Relaxed structures: CeRhPb

One point defect at a time was put into CeRhPb: Ce-on-Rh antisite (next to 3 Ce and 6 Pb); Rh vacancy (next to 6 Ce and 3 Pb). The perfect cell has 27 atoms. Its lattice was held, and the atoms relaxed.

A neutral Ce-on-Rh antisite (next to 3 Ce and 6 Pb) in CeRhPb (P-62m), 27-atom cell, spin-polarized, relaxed in PBEsol:
{"group": "R3m", "cell": {"a": 13.058, "c": 12.033}, "sites": [["Ce", "3a", 0, 0, 0.9789], ["Ce", "9b", 0.1962, 0.3923, 0.3404], ["Ce", "9b", 0.1973, 0.3946, 0.0073], ["Ce", "9b", 0.2049, 0.4097, 0.6536], ["Pb", "9b", 0.0837, 0.1675, 0.5085], ["Pb", "9b", 0.0885, 0.177, 0.1755], ["Pb", "9b", 0.1003, 0.2007, 0.8158], ["Rh", "3a", 0, 0, 0.3358], ["Rh", "3a", 0, 0, 0.6821], ["Rh", "18c", 0.0109, 0.3414, 0.1667]]}

A neutral Rh vacancy (next to 6 Ce and 3 Pb) in CeRhPb (P-62m), 27-atom cell, spin-polarized, relaxed in PBEsol:
{"group": "R3", "cell": {"a": 13.058, "c": 12.033}, "sites": [["Ce", "9b", 0.1925, 0.7277, 0.0071], ["Ce", "9b", 0.1943, 0.726, 0.6609], ["Ce", "9b", 0.1953, 0.7273, 0.332], ["Pb", "9b", 0.0783, 0.2349, 0.1678], ["Pb", "9b", 0.0841, 0.2473, 0.5008], ["Pb", "9b", 0.0846, 0.5049, 0.4978], ["Rh", "3a", 0, 0, 0.4978], ["Rh", "3a", 0, 0, 0.8362], ["Rh", "9b", 0.0007, 0.6633, 0.8334], ["Rh", "9b", 0.0018, 0.3338, 0.9999]]}
